Relaxed structures: In3AlO6

Films of In3AlO6 with (11-20) faces were cut to different thicknesses. Each has the bulk's composition, and bare surfaces. The in-plane lattice was held at the bulk's, and all atoms relaxed.

In3AlO6 (P-6m2), relaxed in PBEsol:
{"group": "P-6m2", "cell": {"a": 3.418, "c": 12.084}, "sites": [["Al", "1a", 0, 0, 0], ["In", "1d", "1/3", "2/3", 0.5], ["In", "2i", "2/3", "1/3", 0.2349], ["O", "1e", "2/3", "1/3", 0], ["O", "1f", "2/3", "1/3", 0.5], ["O", "2g", 0, 0, 0.1523], ["O", "2h", "1/3", "2/3", 0.3194]]}

In3AlO6 (P-6m2), relaxed in r2SCAN+rVV10:
{"group": "P-6m2", "cell": {"a": 3.408, "c": 12.044}, "sites": [["Al", "1a", 0, 0, 0], ["In", "1d", "1/3", "2/3", 0.5], ["In", "2i", "2/3", "1/3", 0.2347], ["O", "1e", "2/3", "1/3", 0], ["O", "1f", "2/3", "1/3", 0.5], ["O", "2g", 0, 0, 0.152], ["O", "2h", "1/3", "2/3", 0.3194]]}

The (11-20) surface of In3AlO6 (P-6m2), 3.4 Å film, relaxed in HSE06:
20
Lattice="12.076 0 0 0 5.9032 0 0 0 14.7093" pbc="T T F"
O 1.773 3.356 6.305
O 10.303 3.356 6.305
O 6.038 4.32 6.296
O 3.894 0.656 6.45
O 8.182 0.656 6.45
In 6.038 0.353 6.689
Al 0 3.562 6.722
O 0 5.289 6.765
In 2.784 4.969 7.107
In 9.292 4.969 7.107
In 2.784 2.017 7.603
In 9.292 2.017 7.603
O 0 2.337 7.944
Al 0 0.611 7.988
In 6.038 3.305 8.02
O 3.894 3.607 8.259
O 8.182 3.607 8.259
O 1.773 0.404 8.404
O 10.303 0.404 8.404
O 6.038 1.368 8.414

The (11-20) surface of In3AlO6 (P-6m2), 3.4 Å film, relaxed in PBEsol:
20
Lattice="12.0844 0 0 0 5.9209 0 0 0 14.7093" pbc="T T F"
O 1.776 3.359 6.292
O 10.308 3.359 6.292
O 6.042 4.334 6.251
O 3.901 0.665 6.442
O 8.183 0.665 6.442
In 6.042 0.342 6.731
Al 0 3.574 6.727
O 0 5.311 6.744
In 2.786 4.985 7.097
In 9.298 4.985 7.097
In 2.786 2.024 7.612
In 9.298 2.024 7.612
Al 0 0.614 7.982
O 0 2.351 7.965
In 6.042 3.303 7.979
O 3.901 3.626 8.267
O 8.183 3.626 8.267
O 1.776 0.398 8.418
O 10.308 0.398 8.418
O 6.042 1.373 8.459

The (11-20) surface of In3AlO6 (P-6m2), 3.4 Å film, relaxed in r2SCAN:
20
Lattice="12.0818 0 0 0 5.9159 0 0 0 14.7093" pbc="T T F"
O 1.77 3.351 6.296
O 10.312 3.351 6.296
O 6.041 4.335 6.274
O 3.896 0.668 6.449
O 8.186 0.668 6.449
In 6.041 0.361 6.699
Al 0 3.562 6.718
O 0 5.294 6.762
In 2.781 4.98 7.087
In 9.301 4.98 7.087
In 2.781 2.022 7.623
In 9.301 2.022 7.623
O 0 2.336 7.947
Al 0 0.604 7.991
In 6.041 3.319 8.01
O 3.896 3.626 8.261
O 8.186 3.626 8.261
O 1.77 0.393 8.414
O 10.312 0.393 8.414
O 6.041 1.377 8.435

The (11-20) surface of In3AlO6 (P-6m2), 3.4 Å film, relaxed in r2SCAN+rVV10:
20
Lattice="12.0439 0 0 0 5.9031 0 0 0 14.7093" pbc="T T F"
O 1.768 3.337 6.293
O 10.276 3.337 6.293
O 6.022 4.323 6.272
O 3.884 0.674 6.444
O 8.16 0.674 6.444
In 6.022 0.363 6.697
Al 0 3.551 6.716
O 0 5.284 6.756
In 2.774 4.97 7.077
In 9.27 4.97 7.077
In 2.774 2.018 7.632
In 9.27 2.018 7.632
Al 0 0.6 7.993
O 0 2.333 7.954
In 6.022 3.314 8.013
O 3.884 3.625 8.265
O 8.16 3.625 8.265
O 1.768 0.386 8.416
O 10.276 0.386 8.416
O 6.022 1.372 8.437

The (11-20) surface of In3AlO6 (P-6m2), 5.1 Å film, relaxed in HSE06:
30
Lattice="12.076 0 0 0 5.9032 0 0 0 16.4187" pbc="T T F"
O 6.038 4.409 6.307
O 1.753 3.189 6.406
O 10.323 3.189 6.406
In 6.038 0.502 6.469
O 3.927 0.728 6.456
O 8.149 0.728 6.456
In 2.745 4.958 6.623
In 9.331 4.958 6.623
O 0 5.18 6.745
Al 0 3.415 6.768
Al 0 0.309 8.209
O 1.877 0.257 8.209
O 10.199 0.257 8.209
O 6.038 1.652 8.209
In 2.986 1.979 8.209
In 9.09 1.979 8.209
O 0 2.246 8.209
In 6.038 3.705 8.209
O 3.799 3.874 8.209
O 8.277 3.874 8.209
Al 0 3.415 9.651
O 0 5.18 9.674
In 2.745 4.958 9.796
In 9.331 4.958 9.796
In 6.038 0.502 9.949
O 3.927 0.728 9.963
O 8.149 0.728 9.963
O 1.753 3.189 10.012
O 10.323 3.189 10.012
O 6.038 4.409 10.112

The (11-20) surface of In3AlO6 (P-6m2), 5.1 Å film, relaxed in PBEsol:
30
Lattice="12.0844 0 0 0 5.9209 0 0 0 16.4187" pbc="T T F"
O 6.042 4.418 6.279
O 1.769 3.179 6.434
O 10.316 3.179 6.434
In 6.042 0.503 6.48
O 3.924 0.75 6.452
O 8.161 0.75 6.452
In 2.759 4.972 6.622
In 9.325 4.972 6.622
O 0 5.189 6.727
Al 0 3.416 6.777
O 1.875 0.249 8.209
O 10.21 0.249 8.209
Al 0 0.299 8.209
O 6.042 1.681 8.209
In 2.984 1.995 8.209
In 9.101 1.995 8.209
O 0 2.227 8.209
In 6.042 3.741 8.209
O 3.824 3.9 8.209
O 8.261 3.9 8.209
Al 0 3.416 9.641
O 0 5.189 9.691
In 2.759 4.972 9.796
In 9.325 4.972 9.796
In 6.042 0.503 9.938
O 3.924 0.75 9.967
O 8.161 0.75 9.967
O 1.769 3.179 9.985
O 10.316 3.179 9.985
O 6.042 4.418 10.14

The (11-20) surface of In3AlO6 (P-6m2), 5.1 Å film, relaxed in r2SCAN:
30
Lattice="12.0818 0 0 0 5.9159 0 0 0 16.4187" pbc="T T F"
O 6.041 4.427 6.287
O 1.762 3.175 6.437
O 10.32 3.175 6.437
In 6.041 0.519 6.469
O 3.924 0.746 6.459
O 8.158 0.746 6.459
In 2.754 4.969 6.621
In 9.328 4.969 6.621
O 0 5.171 6.739
Al 0 3.403 6.775
O 1.871 0.248 8.209
O 10.211 0.248 8.209
Al 0 0.294 8.209
O 6.041 1.678 8.209
In 2.974 1.995 8.209
In 9.108 1.995 8.209
O 0 2.227 8.209
In 6.041 3.737 8.209
O 3.816 3.899 8.209
O 8.266 3.899 8.209
Al 0 3.403 9.644
O 0 5.171 9.679
In 2.754 4.969 9.798
In 9.328 4.969 9.798
In 6.041 0.519 9.95
O 3.924 0.746 9.96
O 8.158 0.746 9.96
O 1.762 3.175 9.982
O 10.32 3.175 9.982
O 6.041 4.427 10.132

The (11-20) surface of In3AlO6 (P-6m2), 5.1 Å film, relaxed in r2SCAN+rVV10:
30
Lattice="12.0439 0 0 0 5.9031 0 0 0 16.4187" pbc="T T F"
O 6.022 4.42 6.284
O 1.762 3.159 6.445
O 10.281 3.159 6.445
In 6.022 0.525 6.47
O 3.909 0.753 6.462
O 8.135 0.753 6.462
In 2.747 4.958 6.622
In 9.297 4.958 6.622
O 0 5.155 6.736
Al 0 3.387 6.776
O 1.865 0.243 8.209
O 10.179 0.243 8.209
Al 0 0.288 8.209
O 6.022 1.68 8.209
In 2.966 1.993 8.209
In 9.078 1.993 8.209
O 0 2.215 8.209
In 6.022 3.737 8.209
O 3.809 3.898 8.209
O 8.235 3.898 8.209
Al 0 3.387 9.643
O 0 5.155 9.682
In 2.747 4.958 9.796
In 9.297 4.958 9.796
In 6.022 0.525 9.949
O 3.909 0.753 9.957
O 8.135 0.753 9.957
O 1.762 3.159 9.974
O 10.281 3.159 9.974
O 6.022 4.42 10.135

The (11-20) surface of In3AlO6 (P-6m2), 6.8 Å film, relaxed in HSE06:
40
Lattice="12.076 0 0 0 5.9032 0 0 0 18.128" pbc="T T F"
O 6.038 4.487 6.161
In 6.038 0.55 6.465
O 3.885 0.736 6.471
O 8.191 0.736 6.471
O 1.76 3.142 6.475
O 10.316 3.142 6.475
In 2.713 4.958 6.787
In 9.363 4.958 6.787
Al 0 3.32 6.869
O 0 5.077 6.864
In 2.939 2.002 8.016
In 9.137 2.002 8.016
In 6.038 3.763 8.055
O 6.038 1.713 8.167
O 3.887 3.899 8.217
O 8.189 3.899 8.217
Al 0 0.223 8.289
O 0 2.139 8.251
O 1.863 0.208 8.354
O 10.213 0.208 8.354
Al 0 3.174 9.839
O 1.863 3.16 9.774
O 10.213 3.16 9.774
O 3.887 0.947 9.911
O 8.189 0.947 9.911
O 0 5.091 9.877
O 6.038 4.665 9.961
In 6.038 0.812 10.073
In 2.939 4.953 10.112
In 9.137 4.953 10.112
Al 0 0.368 11.259
In 2.713 2.007 11.341
In 9.363 2.007 11.341
O 0 2.125 11.264
O 1.76 0.19 11.653
O 10.316 0.19 11.653
In 6.038 3.502 11.663
O 3.885 3.687 11.657
O 8.191 3.687 11.657
O 6.038 1.535 11.967

The (11-20) surface of In3AlO6 (P-6m2), 6.8 Å film, relaxed in PBEsol:
40
Lattice="12.0844 0 0 0 5.9209 0 0 0 18.128" pbc="T T F"
O 6.042 4.49 6.128
In 6.042 0.542 6.476
O 3.884 0.746 6.465
O 8.2 0.746 6.465
O 1.77 3.14 6.475
O 10.315 3.14 6.475
In 2.712 4.973 6.78
In 9.372 4.973 6.78
O 0 5.094 6.847
Al 0 3.325 6.871
In 2.954 2.007 8.026
In 9.13 2.007 8.026
In 6.042 3.793 8.047
O 6.042 1.736 8.164
O 3.897 3.926 8.226
O 8.188 3.926 8.226
Al 0 0.219 8.289
O 0 2.131 8.25
O 1.866 0.201 8.366
O 10.218 0.201 8.366
Al 0 3.179 9.839
O 1.866 3.161 9.762
O 10.218 3.161 9.762
O 3.897 0.965 9.902
O 8.188 0.965 9.902
O 0 5.091 9.878
O 6.042 4.697 9.964
In 6.042 0.832 10.081
In 2.954 4.968 10.102
In 9.13 4.968 10.102
Al 0 0.365 11.257
In 2.712 2.013 11.348
In 9.372 2.013 11.348
O 0 2.133 11.281
O 1.77 0.179 11.653
O 10.315 0.179 11.653
In 6.042 3.502 11.652
O 3.884 3.706 11.663
O 8.2 3.706 11.663
O 6.042 1.529 12

The (11-20) surface of In3AlO6 (P-6m2), 6.8 Å film, relaxed in r2SCAN:
40
Lattice="12.0818 0 0 0 5.9159 0 0 0 18.128" pbc="T T F"
O 6.041 4.497 6.138
In 6.041 0.557 6.462
O 3.885 0.743 6.475
O 8.197 0.743 6.475
O 1.762 3.134 6.479
O 10.32 3.134 6.479
In 2.706 4.969 6.777
In 9.376 4.969 6.777
Al 0 3.313 6.869
O 0 5.077 6.863
In 2.949 2.006 8.031
In 9.133 2.006 8.031
In 6.041 3.793 8.051
O 6.041 1.735 8.162
O 0 2.129 8.25
O 3.893 3.925 8.221
O 8.189 3.925 8.221
Al 0 0.215 8.292
O 1.862 0.2 8.363
O 10.22 0.2 8.363
Al 0 3.173 9.836
O 1.862 3.157 9.764
O 10.22 3.157 9.764
O 3.893 0.967 9.907
O 8.189 0.967 9.907
O 0 5.087 9.878
O 6.041 4.693 9.966
In 6.041 0.835 10.077
In 2.949 4.964 10.097
In 9.133 4.964 10.097
Al 0 0.355 11.259
O 0 2.119 11.265
In 2.706 2.011 11.351
In 9.376 2.011 11.351
O 1.762 0.177 11.649
O 10.32 0.177 11.649
In 6.041 3.515 11.666
O 3.885 3.701 11.653
O 8.197 3.701 11.653
O 6.041 1.539 11.99

The (11-20) surface of In3AlO6 (P-6m2), 6.8 Å film, relaxed in r2SCAN+rVV10:
40
Lattice="12.0439 0 0 0 5.9031 0 0 0 18.128" pbc="T T F"
O 6.022 4.485 6.136
In 6.022 0.558 6.463
O 3.871 0.746 6.478
O 8.172 0.746 6.478
O 1.761 3.121 6.482
O 10.283 3.121 6.482
In 2.696 4.959 6.777
In 9.348 4.959 6.777
Al 0 3.299 6.869
O 0 5.065 6.862
In 2.944 2.002 8.038
In 9.1 2.002 8.038
In 6.022 3.791 8.053
O 6.022 1.735 8.162
O 3.882 3.925 8.226
O 8.162 3.925 8.226
Al 0 0.212 8.295
O 0 2.119 8.251
O 1.858 0.195 8.37
O 10.186 0.195 8.37
O 1.858 3.146 9.758
O 10.186 3.146 9.758
Al 0 3.164 9.833
O 3.882 0.973 9.902
O 8.162 0.973 9.902
O 0 5.071 9.877
O 6.022 4.687 9.966
In 6.022 0.839 10.075
In 2.944 4.954 10.09
In 9.1 4.954 10.09
Al 0 0.348 11.259
O 0 2.113 11.266
In 2.696 2.007 11.351
In 9.348 2.007 11.351
O 1.761 0.17 11.646
O 10.283 0.17 11.646
In 6.022 3.51 11.665
O 3.871 3.697 11.65
O 8.172 3.697 11.65
O 6.022 1.533 11.992
